Relaxed structures: Mg3TiRh4

In Mg3TiRh4, one Rh atom in 16 was replaced by Fe, Pt or Au. All runs used one cell of 32 atoms, in which the atoms and the lattice relaxed.

Fe substituting for Rh in Mg3TiRh4 (P4/mmm), 1 in 16, spin-polarized, relaxed in r2SCAN:
32
Lattice="0 8.6931 0 -8.6771 0 0 4.3386 4.3465 6.2087" pbc="T T T"
Mg -4.339 4.351 0.008
Mg -6.498 6.52 0.013
Mg -2.179 6.52 0.013
Mg -4.339 8.688 0.008
Rh -4.339 2.173 1.595
Fe 0 2.173 1.585
Rh -6.544 4.301 1.597
Rh -2.133 4.301 1.597
Rh -4.339 6.52 1.601
Rh 0 6.52 1.602
Rh -6.544 8.738 1.597
Rh -2.133 8.738 1.597
Mg -4.339 4.357 3.091
Mg 0 4.375 3.132
Ti -2.17 6.52 3.109
Ti 2.17 6.52 3.109
Mg -4.339 8.682 3.091
Mg 0 8.665 3.132
Ti -6.467 10.866 3.137
Ti -2.21 10.866 3.137
Rh -2.171 4.35 4.611
Rh 2.171 4.35 4.611
Rh -4.339 6.52 4.638
Rh 0 6.52 4.617
Rh -2.171 8.689 4.611
Rh 2.171 8.689 4.611
Rh -4.339 10.866 4.602
Rh 0 10.866 4.564
Mg -2.147 6.52 6.19
Mg 2.147 6.52 6.19
Mg -4.339 8.736 6.174
Mg -4.339 12.996 6.174

Fe substituting for Rh in Mg3TiRh4 (P4/mmm), 1 in 16, spin-polarized, relaxed in PBEsol:
32
Lattice="0 8.6547 0 -8.6367 0 0 4.3183 4.3273 6.1839" pbc="T T T"
Mg -4.318 4.334 0.005
Mg -6.469 6.491 0.008
Mg -2.168 6.491 0.008
Mg -4.318 8.648 0.005
Rh -4.318 2.164 1.587
Fe 0 2.164 1.612
Rh -6.509 4.289 1.594
Rh -2.128 4.289 1.594
Rh -4.318 6.491 1.598
Rh 0 6.491 1.595
Rh -6.509 8.693 1.594
Rh -2.128 8.693 1.594
Mg -4.318 4.335 3.08
Mg 0 4.354 3.113
Ti -2.158 6.491 3.097
Ti 2.158 6.491 3.097
Mg -4.318 8.647 3.08
Mg 0 8.628 3.113
Ti -6.449 10.818 3.11
Ti -2.188 10.818 3.11
Rh 0 10.818 4.535
Rh -2.161 4.332 4.59
Rh 2.161 4.332 4.59
Rh -4.318 6.491 4.61
Rh 0 6.491 4.6
Rh -2.161 8.65 4.59
Rh 2.161 8.65 4.59
Rh -4.318 10.818 4.58
Mg -2.152 6.491 6.175
Mg 2.152 6.491 6.175
Mg -4.318 8.683 6.159
Mg -4.318 12.954 6.159

Pt substituting for Rh in Mg3TiRh4 (P4/mmm), 1 in 16, relaxed in r2SCAN:
32
Lattice="0 8.6816 0 -8.7025 0 0 4.3512 4.3408 6.1964" pbc="T T T"
Mg -6.519 6.511 0.007
Mg -2.183 6.511 0.007
Rh -4.351 2.17 1.597
Pt 0 2.17 1.568
Rh -6.528 4.336 1.594
Rh -2.174 4.336 1.594
Rh -4.351 6.511 1.597
Rh 0 6.511 1.594
Rh -6.528 8.687 1.594
Rh -2.174 8.687 1.594
Mg -4.351 4.349 3.096
Mg 0 4.346 3.103
Ti -2.173 6.511 3.097
Ti 2.173 6.511 3.097
Mg -4.351 8.674 3.096
Mg 0 8.677 3.103
Ti -6.484 10.852 3.125
Ti -2.218 10.852 3.125
Rh -2.176 4.337 4.601
Rh 2.176 4.337 4.601
Rh -4.351 6.511 4.607
Rh 0 6.511 4.6
Rh -2.176 8.685 4.601
Rh 2.176 8.685 4.601
Rh -4.351 10.852 4.607
Rh 0 10.852 4.591
Mg -2.16 6.511 6.187
Mg 2.16 6.511 6.187
Mg -4.351 8.695 6.187
Mg 0 8.685 6.196
Mg -4.351 13.009 6.187
Mg 0 13.019 6.196

Pt substituting for Rh in Mg3TiRh4 (P4/mmm), 1 in 16, relaxed in PBEsol:
32
Lattice="0 8.6467 0 -8.6667 0 0 4.3333 4.3234 6.1807" pbc="T T T"
Mg -4.333 4.327 -0.001
Mg -6.492 6.485 0.007
Mg -2.174 6.485 0.007
Mg -4.333 8.643 -0.001
Rh -4.333 2.162 1.596
Pt 0 2.162 1.568
Rh -6.502 4.317 1.594
Rh -2.164 4.317 1.594
Rh -4.333 6.485 1.597
Rh 0 6.485 1.594
Rh -6.502 8.653 1.594
Rh -2.164 8.653 1.594
Mg -4.333 4.331 3.089
Mg 0 4.329 3.095
Ti -2.164 6.485 3.09
Ti 2.164 6.485 3.09
Mg -4.333 8.639 3.089
Mg 0 8.641 3.095
Ti -6.457 10.808 3.117
Ti -2.21 10.808 3.117
Rh -2.167 4.32 4.585
Rh 2.167 4.32 4.585
Rh -4.333 6.485 4.592
Rh 0 6.485 4.585
Rh -2.167 8.65 4.585
Rh 2.167 8.65 4.585
Rh -4.333 10.808 4.592
Rh 0 10.808 4.574
Mg -2.151 6.485 6.171
Mg 2.151 6.485 6.171
Mg -4.333 8.66 6.171
Mg -4.333 12.957 6.171

Au substituting for Rh in Mg3TiRh4 (P4/mmm), 1 in 16, relaxed in r2SCAN:
32
Lattice="0 8.6913 0 -8.7288 0 0 4.3644 4.3456 6.2082" pbc="T T T"
Mg -6.533 6.518 0.013
Mg -2.195 6.518 0.013
Au 0 2.173 1.539
Rh -4.364 2.173 1.605
Rh -6.55 4.334 1.599
Rh -2.179 4.334 1.599
Rh -4.364 6.518 1.601
Rh 0 6.518 1.599
Rh -6.55 8.702 1.599
Rh -2.179 8.702 1.599
Mg -4.364 4.363 3.1
Mg 0 4.365 3.122
Ti -2.178 6.518 3.102
Ti 2.178 6.518 3.102
Mg -4.364 8.674 3.1
Mg 0 8.672 3.122
Ti -6.459 10.864 3.162
Ti -2.269 10.864 3.162
Rh -2.184 4.34 4.609
Rh 2.184 4.34 4.609
Rh -4.364 6.518 4.621
Rh 0 6.518 4.606
Rh -2.184 8.697 4.609
Rh 2.184 8.697 4.609
Rh -4.364 10.864 4.615
Rh 0 10.864 4.588
Mg -2.137 6.518 6.183
Mg 2.137 6.518 6.183
Mg -4.364 8.734 6.181
Mg 0 8.696 6.207
Mg -4.364 12.994 6.181
Mg 0 13.032 6.207

Au substituting for Rh in Mg3TiRh4 (P4/mmm), 1 in 16, relaxed in PBEsol:
32
Lattice="0 8.6556 0 -8.6914 0 0 4.3457 4.3278 6.193" pbc="T T T"
Mg -6.505 6.492 0.013
Mg -2.186 6.492 0.013
Au 0 2.164 1.54
Rh -4.346 2.164 1.603
Rh -6.522 4.315 1.599
Rh -2.17 4.315 1.599
Rh -4.346 6.492 1.602
Rh 0 6.492 1.598
Rh -6.522 8.668 1.599
Rh -2.17 8.668 1.599
Mg -4.346 4.344 3.093
Mg 0 4.346 3.113
Ti -2.169 6.492 3.094
Ti 2.169 6.492 3.094
Mg -4.346 8.64 3.093
Mg 0 8.638 3.113
Ti -6.432 10.82 3.154
Ti -2.26 10.82 3.154
Rh -2.174 4.322 4.594
Rh 2.174 4.322 4.594
Rh -4.346 6.492 4.607
Rh 0 6.492 4.59
Rh -2.174 8.661 4.594
Rh 2.174 8.661 4.594
Rh -4.346 10.82 4.601
Rh 0 10.82 4.572
Mg -2.129 6.492 6.167
Mg 2.129 6.492 6.167
Mg -4.346 8.697 6.167
Mg 0 8.661 6.192
Mg -4.346 12.942 6.167
Mg 0 12.978 6.192

Au substituting for Rh in Mg3TiRh4 (P4/mmm), 1 in 16, relaxed in HSE06:
32
Lattice="0 8.6706 0 -8.7099 0 0 4.355 4.3353 6.1928" pbc="T T T"
Mg -6.518 6.503 0.014
Mg -2.192 6.503 0.014
Au 0 2.168 1.536
Rh -4.355 2.168 1.608
Rh -6.538 4.322 1.6
Rh -2.172 4.322 1.6
Rh -4.355 6.503 1.601
Rh 0 6.503 1.601
Rh -6.538 8.684 1.6
Rh -2.172 8.684 1.6
Mg -4.355 4.355 3.091
Mg 0 4.358 3.119
Ti -2.174 6.503 3.094
Ti 2.174 6.503 3.094
Mg 0 8.648 3.119
Mg -4.355 8.651 3.091
Ti -6.438 10.838 3.158
Ti -2.271 10.838 3.158
Rh -2.18 4.329 4.593
Rh 2.18 4.329 4.593
Rh -4.355 6.503 4.609
Rh 0 6.503 4.59
Rh -2.18 8.677 4.593
Rh 2.18 8.677 4.593
Rh -4.355 10.838 4.598
Rh 0 10.838 4.569
Mg -2.127 6.503 6.164
Mg 2.127 6.503 6.164
Mg -4.355 8.719 6.161
Mg 0 8.676 6.192
Mg -4.355 12.957 6.161
Mg 0 13 6.192
